Relaxed structures: MgZnO2

Biaxial strain was applied to MgZnO2 in the (10-10) plane. Positive strain is tensile. Indices refer to the conventional cell of the ordered crystal (R3m). On the cubic axes of the simpler crystal in which Mg and Zn aren't told apart, (10-10) is of the type {211}. The atoms and the rest of the lattice relaxed, so that the only stress is the imposed one.

MgZnO2 (R3m), relaxed in MS-B86bl (VASP):
{"group": "R3m", "cell": {"a": 3.27, "c": 15.867}, "sites": [["Mg", "3a", 0, 0, 0.0016], ["O", "3a", 0, 0, 0.3734], ["O", "3a", 0, 0, 0.876], ["Zn", "3a", 0, 0, 0.4989]]}

MgZnO2 (R3m), +1.2% biaxial strain in the (10-10) plane, relaxed in r2SCAN (VASP):
{"group": "Cm", "cell": {"a": 5.523, "b": 3.267, "c": 5.585, "beta": 108.3}, "sites": [["Mg", "2a", 0.0007, 0, 0.0027], ["O", "2a", 0.3756, 0, 0.122], ["O", "2a", 0.3767, 0.5, 0.6291], ["Zn", "2a", 0.497, 0, 0.4962]]}

MgZnO2 (R3m), +1.2% biaxial strain in the (10-10) plane, relaxed in PBEsol (Quantum ESPRESSO):
{"group": "Cm", "cell": {"a": 5.528, "b": 3.271, "c": 5.576, "beta": 108.3}, "sites": [["Mg", "2a", 0.0004, 0, 0.0032], ["O", "2a", 0.3754, 0, 0.1229], ["O", "2a", 0.3766, 0.5, 0.6276], ["Zn", "2a", 0.4977, 0, 0.4963]]}

MgZnO2 (R3m), +1.2% biaxial strain in the (10-10) plane, relaxed in MS-B86bl (VASP):
{"group": "Cm", "cell": {"a": 5.592, "b": 3.309, "c": 5.639, "beta": 108.31}, "sites": [["Mg", "2a", 0.0024, 0, 0.996], ["O", "2a", 0.1208, 0, 0.3709], ["O", "2a", 0.1282, 0.5, 0.8784], ["Zn", "2a", 0.4987, 0, 0.5046]]}

MgZnO2 (R3m), +1.2% biaxial strain in the (10-10) plane, relaxed in LDA (SIESTA):
{"group": "Cm", "cell": {"a": 5.477, "b": 3.244, "c": 5.525, "beta": 108.16}, "sites": [["Mg", "2a", 0.0004, 0, 0.003], ["O", "2a", 0.3758, 0, 0.1242], ["O", "2a", 0.376, 0.5, 0.6262], ["Zn", "2a", 0.4978, 0, 0.4966]]}

MgZnO2 (R3m), +2.4% biaxial strain in the (10-10) plane, relaxed in r2SCAN (VASP):
{"group": "Cm", "cell": {"a": 5.457, "b": 3.306, "c": 5.608, "beta": 106.99}, "sites": [["Mg", "2a", 0.4996, 0.5, 0.0018], ["O", "2a", 0.3768, 0, 0.1231], ["O", "2a", 0.3777, 0.5, 0.63], ["Zn", "2a", 0.4959, 0, 0.495]]}

MgZnO2 (R3m), +2.4% biaxial strain in the (10-10) plane, relaxed in PBEsol (Quantum ESPRESSO):
{"group": "Cm", "cell": {"a": 5.458, "b": 3.309, "c": 5.596, "beta": 106.87}, "sites": [["Mg", "2a", 0.4996, 0.5, 0.0023], ["O", "2a", 0.3769, 0, 0.1241], ["O", "2a", 0.3773, 0.5, 0.6286], ["Zn", "2a", 0.4963, 0, 0.495]]}

MgZnO2 (R3m), +2.4% biaxial strain in the (10-10) plane, relaxed in MS-B86bl (VASP):
{"group": "Cm", "cell": {"a": 5.526, "b": 3.348, "c": 5.662, "beta": 107.0}, "sites": [["Mg", "2a", 0.4974, 0.5, 0.003], ["O", "2a", 0.374, 0, 0.1226], ["O", "2a", 0.3794, 0.5, 0.6298], ["Zn", "2a", 0.4993, 0, 0.4946]]}

MgZnO2 (R3m), +2.4% biaxial strain in the (10-10) plane, relaxed in LDA (SIESTA):
{"group": "Cm", "cell": {"a": 5.404, "b": 3.282, "c": 5.54, "beta": 106.59}, "sites": [["Mg", "2a", 0.4997, 0.5, 0.002], ["O", "2a", 0.3766, 0.5, 0.6272], ["O", "2a", 0.3775, 0, 0.1255], ["Zn", "2a", 0.4963, 0, 0.4952]]}

MgZnO2 (R3m), +3.6% biaxial strain in the (10-10) plane, relaxed in r2SCAN (VASP):
{"group": "Cm", "cell": {"a": 5.391, "b": 3.345, "c": 5.631, "beta": 105.62}, "sites": [["Mg", "2a", 0.4983, 0.5, 0.0012], ["O", "2a", 0.3776, 0, 0.1242], ["O", "2a", 0.3787, 0.5, 0.6309], ["Zn", "2a", 0.4954, 0, 0.4937]]}

MgZnO2 (R3m), +3.6% biaxial strain in the (10-10) plane, relaxed in PBEsol (Quantum ESPRESSO):
{"group": "Cm", "cell": {"a": 5.388, "b": 3.348, "c": 5.611, "beta": 105.27}, "sites": [["Mg", "2a", 0.0007, 0, 0.9985], ["O", "2a", 0.1214, 0.5, 0.8748], ["O", "2a", 0.1227, 0, 0.3706], ["Zn", "2a", 0.0052, 0.5, 0.5062]]}

MgZnO2 (R3m), +3.6% biaxial strain in the (10-10) plane, relaxed in MS-B86bl (VASP):
{"group": "Cm", "cell": {"a": 5.466, "b": 3.387, "c": 5.687, "beta": 105.69}, "sites": [["Mg", "2a", 0.4978, 0.5, 0.0024], ["O", "2a", 0.3764, 0, 0.1238], ["O", "2a", 0.379, 0.5, 0.6308], ["Zn", "2a", 0.4968, 0, 0.493]]}

MgZnO2 (R3m), +3.6% biaxial strain in the (10-10) plane, relaxed in LDA (SIESTA):
{"group": "Cm", "cell": {"a": 5.328, "b": 3.32, "c": 5.55, "beta": 104.77}, "sites": [["Mg", "2a", 0.0002, 0, 0.9989], ["O", "2a", 0.1205, 0.5, 0.8732], ["O", "2a", 0.1237, 0, 0.3718], ["Zn", "2a", 0.0055, 0.5, 0.5061]]}

MgZnO2 (R3m), +3.6% biaxial strain in the (10-10) plane, other dimensions held, relaxed in r2SCAN (VASP):
{"group": "Cm", "cell": {"a": 5.592, "b": 3.345, "c": 5.74, "beta": 108.95}, "sites": [["Mg", "2a", 0.0016, 0, 0.9974], ["O", "2a", 0.1213, 0, 0.3712], ["O", "2a", 0.124, 0.5, 0.877], ["Zn", "2a", 0.0031, 0.5, 0.5044]]}

MgZnO2 (R3m), +3.6% biaxial strain in the (10-10) plane, other dimensions held, relaxed in PBEsol (Quantum ESPRESSO):
{"group": "Cm", "cell": {"a": 5.598, "b": 3.348, "c": 5.733, "beta": 108.99}, "sites": [["Mg", "2a", 0.0016, 0, 0.9969], ["O", "2a", 0.1217, 0, 0.3728], ["O", "2a", 0.1238, 0.5, 0.8759], ["Zn", "2a", 0.0029, 0.5, 0.5044]]}

MgZnO2 (R3m), +3.6% biaxial strain in the (10-10) plane, other dimensions held, relaxed in MS-B86bl (VASP):
{"group": "Cm", "cell": {"a": 5.663, "b": 3.387, "c": 5.797, "beta": 109.0}, "sites": [["Mg", "2a", 0.0011, 0, 0.9964], ["O", "2a", 0.1215, 0, 0.3712], ["O", "2a", 0.1241, 0.5, 0.8772], ["Zn", "2a", 0.0033, 0.5, 0.5052]]}

MgZnO2 (R3m), +3.6% biaxial strain in the (10-10) plane, other dimensions held, relaxed in LDA (SIESTA):
{"group": "Cm", "cell": {"a": 5.551, "b": 3.32, "c": 5.684, "beta": 109.0}, "sites": [["Mg", "2a", 0.0019, 0, 0.997], ["O", "2a", 0.122, 0, 0.3745], ["O", "2a", 0.1232, 0.5, 0.8744], ["Zn", "2a", 0.0029, 0.5, 0.5041]]}
